Relaxed structures: Ti6IrAu

In Ti6IrAu, one Au atom in 4 was replaced by Li, Pd or Cd. All runs used one cell of 32 atoms, in which the atoms and the lattice relaxed.

Li substituting for Au in Ti6IrAu (Pm-3), 1 in 4, relaxed in PBEsol (VASP):
{"group": "Im-3", "cell": {"a": 9.992}, "sites": [["Au", "6b", 0, 0, 0.5], ["Ir", "8c", 0.25, 0.25, 0.25], ["Li", "2a", 0, 0, 0], ["Ti", "24g", 0, 0.2506, 0.3723], ["Ti", "24g", 0, 0.2528, 0.1271]]}

Pd substituting for Au in Ti6IrAu (Pm-3), 1 in 4, relaxed in PBEsol (VASP):
{"group": "Im-3", "cell": {"a": 9.977}, "sites": [["Au", "6b", 0, 0, 0.5], ["Ir", "8c", 0.25, 0.25, 0.25], ["Pd", "2a", 0, 0, 0], ["Ti", "24g", 0, 0.2485, 0.1265], ["Ti", "24g", 0, 0.2501, 0.3732]]}

Cd substituting for Au in Ti6IrAu (Pm-3), 1 in 4, relaxed in PBEsol (VASP):
{"group": "Im-3", "cell": {"a": 10.013}, "sites": [["Au", "6b", 0, 0, 0.5], ["Cd", "2a", 0, 0, 0], ["Ir", "8c", 0.25, 0.25, 0.25], ["Ti", "24g", 0, 0.2502, 0.3727], ["Ti", "24g", 0, 0.254, 0.1281]]}
